Relaxed structures: TiTaNb4N6

In TiTaNb4N6, every Ti atom was replaced by Cr, Zr or Hf. Each began in the structure of TiTaNb4N6, and the atoms and the lattice relaxed within its symmetry.

CrTaNb4N6 (P3m1), spin-polarized, relaxed in PBE (VASP):
{"group": "P3m1", "cell": {"a": 2.934, "c": 16.968}, "sites": [["Cr", "1a", 0, 0, 0.0839], ["N", "1c", "2/3", "1/3", 0.0072], ["N", "1c", "2/3", "1/3", 0.1586], ["N", "1c", "2/3", "1/3", 0.3279], ["N", "1c", "2/3", "1/3", 0.498], ["N", "1c", "2/3", "1/3", 0.6685], ["N", "1c", "2/3", "1/3", 0.8392], ["Nb", "1a", 0, 0, 0.2423], ["Nb", "1a", 0, 0, 0.4128], ["Nb", "1a", 0, 0, 0.5832], ["Nb", "1a", 0, 0, 0.7536], ["Ta", "1a", 0, 0, 0.9246]]}

ZrTaNb4N6 (P3m1), relaxed in PBE (VASP):
{"group": "P3m1", "cell": {"a": 2.982, "c": 17.366}, "sites": [["N", "1c", "2/3", "1/3", 0.1727], ["N", "1c", "2/3", "1/3", 0.3356], ["N", "1c", "2/3", "1/3", 0.5005], ["N", "1c", "2/3", "1/3", 0.6658], ["N", "1c", "2/3", "1/3", 0.8314], ["N", "1c", "2/3", "1/3", 0.9941], ["Nb", "1a", 0, 0, 0.2521], ["Nb", "1a", 0, 0, 0.4176], ["Nb", "1a", 0, 0, 0.5831], ["Nb", "1a", 0, 0, 0.7486], ["Ta", "1a", 0, 0, 0.9147], ["Zr", "1a", 0, 0, 0.0837]]}

HfTaNb4N6 (P3m1), relaxed in PBE (VASP):
{"group": "P3m1", "cell": {"a": 2.977, "c": 17.332}, "sites": [["Hf", "1a", 0, 0, 0.0838], ["N", "1c", "2/3", "1/3", 0.1705], ["N", "1c", "2/3", "1/3", 0.3349], ["N", "1c", "2/3", "1/3", 0.5003], ["N", "1c", "2/3", "1/3", 0.666], ["N", "1c", "2/3", "1/3", 0.8321], ["N", "1c", "2/3", "1/3", 0.9962], ["Nb", "1a", 0, 0, 0.2514], ["Nb", "1a", 0, 0, 0.4172], ["Nb", "1a", 0, 0, 0.5831], ["Nb", "1a", 0, 0, 0.7491], ["Ta", "1a", 0, 0, 0.9154]]}

CrTaNb4N6 (P3m1), held on the lattice of TiTaNb4N6, spin-polarized, relaxed in PBE (VASP):
{"group": "P3m1", "cell": {"a": 2.951, "c": 17.115}, "sites": [["Cr", "1a", 0, 0, 0.084], ["N", "1c", "2/3", "1/3", 0.0068], ["N", "1c", "2/3", "1/3", 0.1587], ["N", "1c", "2/3", "1/3", 0.328], ["N", "1c", "2/3", "1/3", 0.4981], ["N", "1c", "2/3", "1/3", 0.6685], ["N", "1c", "2/3", "1/3", 0.8392], ["Nb", "1a", 0, 0, 0.2424], ["Nb", "1a", 0, 0, 0.4129], ["Nb", "1a", 0, 0, 0.5832], ["Nb", "1a", 0, 0, 0.7535], ["Ta", "1a", 0, 0, 0.9245]]}
